Relaxed structures: Hf2Si

Biaxial strain was applied to Hf2Si in the (001) plane. Positive strain is tensile. The atoms and the rest of the lattice relaxed, so that the only stress is the imposed one.

Hf2Si (I4/mcm), -1.2% biaxial strain in the (001) plane, relaxed in r2SCAN (our DFT code):
{"group": "I4/mcm", "cell": {"a": 6.481, "c": 5.202}, "sites": [["Hf", "8h", 0.1567, 0.3433, 0.5], ["Si", "4a", 0, 0, 0.25]]}

Hf2Si (I4/mcm), -1.2% biaxial strain in the (001) plane, relaxed in PBEsol (our DFT code):
{"group": "I4/mcm", "cell": {"a": 6.433, "c": 5.179}, "sites": [["Hf", "8h", 0.1569, 0.3431, 0.5], ["Si", "4a", 0, 0, 0.25]]}

Hf2Si (I4/mcm), -1.2% biaxial strain in the (001) plane, relaxed in LDA (VASP):
{"group": "I4/mcm", "cell": {"a": 6.379, "c": 5.149}, "sites": [["Hf", "8h", 0.1566, 0.3434, 0.5], ["Si", "4a", 0, 0, 0.25]]}

Hf2Si (I4/mcm), -1.2% biaxial strain in the (001) plane, relaxed in BEEF-vdW (VASP):
{"group": "I4/mcm", "cell": {"a": 6.495, "c": 5.219}, "sites": [["Hf", "8h", 0.1572, 0.3428, 0.5], ["Si", "4a", 0, 0, 0.25]]}

Hf2Si (I4/mcm), -1.2% biaxial strain in the (001) plane, relaxed in HSE06 (our DFT code):
{"group": "I4/mcm", "cell": {"a": 6.503, "c": 5.216}, "sites": [["Hf", "8h", 0.1569, 0.3431, 0.5], ["Si", "4a", 0, 0, 0.25]]}

Hf2Si (I4/mcm), -1.2% biaxial strain in the (001) plane, relaxed in HSEsol (our DFT code):
{"group": "I4/mcm", "cell": {"a": 6.453, "c": 5.18}, "sites": [["Hf", "8h", 0.1567, 0.3433, 0.5], ["Si", "4a", 0, 0, 0.25]]}

Hf2Si (I4/mcm), +1.2% biaxial strain in the (001) plane, relaxed in r2SCAN (our DFT code):
{"group": "I4/mcm", "cell": {"a": 6.638, "c": 5.138}, "sites": [["Hf", "8h", 0.1564, 0.3436, 0.5], ["Si", "4a", 0, 0, 0.25]]}

Hf2Si (I4/mcm), +1.2% biaxial strain in the (001) plane, relaxed in PBEsol (our DFT code):
{"group": "I4/mcm", "cell": {"a": 6.589, "c": 5.11}, "sites": [["Hf", "8h", 0.1565, 0.3435, 0.5], ["Si", "4a", 0, 0, 0.25]]}

Hf2Si (I4/mcm), +1.2% biaxial strain in the (001) plane, relaxed in LDA (VASP):
{"group": "I4/mcm", "cell": {"a": 6.534, "c": 5.076}, "sites": [["Hf", "8h", 0.1563, 0.3437, 0.5], ["Si", "4a", 0, 0, 0.25]]}

Hf2Si (I4/mcm), +1.2% biaxial strain in the (001) plane, relaxed in BEEF-vdW (VASP):
{"group": "I4/mcm", "cell": {"a": 6.653, "c": 5.149}, "sites": [["Hf", "8h", 0.1567, 0.3433, 0.5], ["Si", "4a", 0, 0, 0.25]]}

Hf2Si (I4/mcm), +1.2% biaxial strain in the (001) plane, relaxed in HSE06 (our DFT code):
{"group": "I4/mcm", "cell": {"a": 6.661, "c": 5.138}, "sites": [["Hf", "8h", 0.156, 0.344, 0.5], ["Si", "4a", 0, 0, 0.25]]}

Hf2Si (I4/mcm), +1.2% biaxial strain in the (001) plane, relaxed in HSEsol (our DFT code):
{"group": "I4/mcm", "cell": {"a": 6.61, "c": 5.103}, "sites": [["Hf", "8h", 0.1559, 0.3441, 0.5], ["Si", "4a", 0, 0, 0.25]]}

Hf2Si (I4/mcm), +2.4% biaxial strain in the (001) plane, relaxed in r2SCAN (our DFT code):
{"group": "I4/mcm", "cell": {"a": 6.717, "c": 5.108}, "sites": [["Hf", "8h", 0.1562, 0.3438, 0.5], ["Si", "4a", 0, 0, 0.25]]}

Hf2Si (I4/mcm), +2.4% biaxial strain in the (001) plane, relaxed in PBEsol (our DFT code):
{"group": "I4/mcm", "cell": {"a": 6.667, "c": 5.078}, "sites": [["Hf", "8h", 0.1563, 0.3437, 0.5], ["Si", "4a", 0, 0, 0.25]]}

Hf2Si (I4/mcm), +2.4% biaxial strain in the (001) plane, relaxed in LDA (VASP):
{"group": "I4/mcm", "cell": {"a": 6.611, "c": 5.042}, "sites": [["Hf", "8h", 0.1562, 0.3438, 0.5], ["Si", "4a", 0, 0, 0.25]]}

Hf2Si (I4/mcm), +2.4% biaxial strain in the (001) plane, relaxed in BEEF-vdW (VASP):
{"group": "I4/mcm", "cell": {"a": 6.732, "c": 5.116}, "sites": [["Hf", "8h", 0.1564, 0.3436, 0.5], ["Si", "4a", 0, 0, 0.25]]}

Hf2Si (I4/mcm), +2.4% biaxial strain in the (001) plane, relaxed in HSE06 (our DFT code):
{"group": "I4/mcm", "cell": {"a": 6.74, "c": 5.107}, "sites": [["Hf", "8h", 0.1557, 0.3443, 0.5], ["Si", "4a", 0, 0, 0.25]]}

Hf2Si (I4/mcm), +2.4% biaxial strain in the (001) plane, relaxed in HSEsol (our DFT code):
{"group": "I4/mcm", "cell": {"a": 6.689, "c": 5.072}, "sites": [["Hf", "8h", 0.1556, 0.3444, 0.5], ["Si", "4a", 0, 0, 0.25]]}

Hf2Si (I4/mcm), +2.4% biaxial strain in the (001) plane, other dimensions held, relaxed in r2SCAN (our DFT code):
{"group": "I4/mcm", "cell": {"a": 6.717, "c": 5.169}, "sites": [["Hf", "8h", 0.1564, 0.3436, 0.5], ["Si", "4a", 0, 0, 0.25]]}

Hf2Si (I4/mcm), +2.4% biaxial strain in the (001) plane, other dimensions held, relaxed in PBEsol (our DFT code):
{"group": "I4/mcm", "cell": {"a": 6.667, "c": 5.143}, "sites": [["Hf", "8h", 0.1565, 0.3435, 0.5], ["Si", "4a", 0, 0, 0.25]]}

Hf2Si (I4/mcm), +2.4% biaxial strain in the (001) plane, other dimensions held, relaxed in LDA (VASP):
{"group": "I4/mcm", "cell": {"a": 6.611, "c": 5.111}, "sites": [["Hf", "8h", 0.1563, 0.3437, 0.5], ["Si", "4a", 0, 0, 0.25]]}

Hf2Si (I4/mcm), +2.4% biaxial strain in the (001) plane, other dimensions held, relaxed in BEEF-vdW (VASP):
{"group": "I4/mcm", "cell": {"a": 6.732, "c": 5.182}, "sites": [["Hf", "8h", 0.1566, 0.3434, 0.5], ["Si", "4a", 0, 0, 0.25]]}

Hf2Si (I4/mcm), +2.4% biaxial strain in the (001) plane, other dimensions held, relaxed in HSE06 (our DFT code):
{"group": "I4/mcm", "cell": {"a": 6.74, "c": 5.173}, "sites": [["Hf", "8h", 0.156, 0.344, 0.5], ["Si", "4a", 0, 0, 0.25]]}

Hf2Si (I4/mcm), +2.4% biaxial strain in the (001) plane, other dimensions held, relaxed in HSEsol (our DFT code):
{"group": "I4/mcm", "cell": {"a": 6.689, "c": 5.138}, "sites": [["Hf", "8h", 0.1559, 0.3441, 0.5], ["Si", "4a", 0, 0, 0.25]]}
